Relaxed structures: Rb2HfCl2I4

In Rb2HfCl2I4, a fraction x of the Rb atoms was replaced by Cs. Every composition used one cell of 9 atoms with 2 of these sites, and the atoms and the lattice relaxed.

Rb2HfCl2I4 (C2/m), relaxed in MS0 (VASP):
{"group": "C2/m", "cell": {"a": 13.113, "b": 8.242, "c": 6.647, "beta": 98.95}, "sites": [["Cl", "4i", 0.1442, 0, 0.2737], ["Hf", "2a", 0, 0, 0], ["I", "8j", 0.0993, 0.2479, 0.7979], ["Rb", "4i", 0.1616, 0.5, 0.2917]]}

Rb2HfCl2I4 (C2/m), relaxed in r2SCAN+D3(BJ) (our DFT code):
{"group": "C2/m", "cell": {"a": 12.871, "b": 8.1, "c": 6.475, "beta": 98.56}, "sites": [["Cl", "4i", 0.146, 0, 0.2825], ["Hf", "2a", 0, 0, 0], ["I", "8j", 0.1023, 0.2509, 0.7933], ["Rb", "4i", 0.1586, 0.5, 0.2953]]}

Rb2HfCl2I4 (C2/m), relaxed in HSE06 (our DFT code):
{"group": "C2/m", "cell": {"a": 13.199, "b": 8.263, "c": 6.768, "beta": 100.25}, "sites": [["Cl", "4i", 0.1467, 0, 0.2723], ["Hf", "2a", 0, 0, 0], ["I", "8j", 0.0963, 0.2469, 0.8003], ["Rb", "4i", 0.1647, 0.5, 0.2804]]}

Rb2HfCl2I4 (C2/m), relaxed in LDA (SIESTA):
{"group": "C2/m", "cell": {"a": 12.399, "b": 7.861, "c": 6.222, "beta": 98.35}, "sites": [["Cl", "4i", 0.1488, 0, 0.2906], ["Hf", "2a", 0, 0, 0], ["I", "8j", 0.1056, 0.2535, 0.7881], ["Rb", "4i", 0.1552, 0.5, 0.2901]]}

CsRbHfCl2I4 (Cm), relaxed in PBEsol (our DFT code):
{"group": "Cm", "cell": {"a": 12.996, "b": 8.068, "c": 6.563, "beta": 98.59}, "sites": [["Cl", "2a", 0.1449, 0, 0.2749], ["Cl", "2a", 0.3542, 0.5, 0.7242], ["Cs", "2a", 0.3404, 0, 0.7047], ["Hf", "2a", 0.4995, 0.5, 0.0001], ["I", "4b", 0.0996, 0.2511, 0.7967], ["I", "4b", 0.4003, 0.2509, 0.2083], ["Rb", "2a", 0.1612, 0.5, 0.2859]]}

CsRbHfCl2I4 (Cm), relaxed in MS0 (VASP):
{"group": "Cm", "cell": {"a": 13.331, "b": 8.282, "c": 6.741, "beta": 98.31}, "sites": [["Cl", "2a", 0.1411, 0, 0.2673], ["Cl", "2a", 0.3582, 0.5, 0.7333], ["Cs", "2a", 0.339, 0, 0.7002], ["Hf", "2a", 0.4995, 0.5, 0.0008], ["I", "4b", 0.0979, 0.2476, 0.8017], ["I", "4b", 0.4019, 0.2547, 0.2049], ["Rb", "2a", 0.1626, 0.5, 0.2854]]}

CsRbHfCl2I4 (Cm), relaxed in r2SCAN+D3(BJ) (our DFT code):
{"group": "Cm", "cell": {"a": 13.075, "b": 8.137, "c": 6.563, "beta": 98.15}, "sites": [["Cl", "2a", 0.1434, 0, 0.2749], ["Cl", "2a", 0.3558, 0.5, 0.7222], ["Cs", "2a", 0.3413, 0, 0.7003], ["Hf", "2a", 0.4996, 0.5, 0.9992], ["I", "4b", 0.1009, 0.2509, 0.796], ["I", "4b", 0.3991, 0.2521, 0.2083], ["Rb", "2a", 0.1599, 0.5, 0.2948]]}

CsRbHfCl2I4 (Cm), relaxed in HSE06 (our DFT code):
{"group": "Cm", "cell": {"a": 13.396, "b": 8.304, "c": 6.863, "beta": 99.34}, "sites": [["Cl", "2a", 0.1435, 0, 0.2659], ["Cl", "2a", 0.3554, 0.5, 0.7383], ["Cs", "2a", 0.3364, 0, 0.7087], ["Hf", "2a", 0.4993, 0.5, 0.0025], ["I", "4b", 0.0948, 0.2459, 0.8039], ["I", "4b", 0.4047, 0.2549, 0.2042], ["Rb", "2a", 0.1664, 0.5, 0.2683]]}

CsRbHfCl2I4 (Cm), relaxed in LDA (SIESTA):
{"group": "Cm", "cell": {"a": 12.575, "b": 7.88, "c": 6.299, "beta": 98.14}, "sites": [["Cl", "2a", 0.1469, 0, 0.2831], ["Cl", "2a", 0.3525, 0.5, 0.7127], ["Cs", "2a", 0.3441, 0, 0.7068], ["Hf", "2a", 0.4996, 0.5, 0.9987], ["I", "4b", 0.1041, 0.254, 0.7909], ["I", "4b", 0.3961, 0.2492, 0.2134], ["Rb", "2a", 0.1565, 0.5, 0.2901]]}

Cs2HfCl2I4 (C2/m), relaxed in PBEsol (our DFT code):
{"group": "C2/m", "cell": {"a": 13.167, "b": 8.086, "c": 6.62, "beta": 98.19}, "sites": [["Cl", "4i", 0.1437, 0, 0.2704], ["Cs", "4i", 0.1605, 0.5, 0.2951], ["Hf", "2a", 0, 0, 0], ["I", "8j", 0.0982, 0.2493, 0.7938]]}

Cs2HfCl2I4 (C2/m), relaxed in MS0 (VASP):
{"group": "C2/m", "cell": {"a": 13.533, "b": 8.313, "c": 6.809, "beta": 97.9}, "sites": [["Cl", "4i", 0.1394, 0, 0.2621], ["Cs", "4i", 0.1617, 0.5, 0.2989], ["Hf", "2a", 0, 0, 0], ["I", "8j", 0.0965, 0.2452, 0.7985]]}

Cs2HfCl2I4 (C2/m), relaxed in r2SCAN+D3(BJ) (our DFT code):
{"group": "C2/m", "cell": {"a": 13.267, "b": 8.163, "c": 6.642, "beta": 97.91}, "sites": [["Cl", "4i", 0.1422, 0, 0.2712], ["Cs", "4i", 0.1597, 0.5, 0.3008], ["Hf", "2a", 0, 0, 0], ["I", "8j", 0.0992, 0.2483, 0.7943]]}

Cs2HfCl2I4 (C2/m), relaxed in HSE06 (our DFT code):
{"group": "C2/m", "cell": {"a": 13.588, "b": 8.327, "c": 6.895, "beta": 98.41}, "sites": [["Cl", "4i", 0.141, 0, 0.2593], ["Cs", "4i", 0.1633, 0.5, 0.2892], ["Hf", "2a", 0, 0, 0], ["I", "8j", 0.0945, 0.2448, 0.7992]]}

Cs2HfCl2I4 (C2/m), relaxed in LDA (SIESTA):
{"group": "C2/m", "cell": {"a": 12.733, "b": 7.891, "c": 6.374, "beta": 97.98}, "sites": [["Cl", "4i", 0.1462, 0, 0.2796], ["Cs", "4i", 0.1572, 0.5, 0.2943], ["Hf", "2a", 0, 0, 0], ["I", "8j", 0.1021, 0.2516, 0.7887]]}
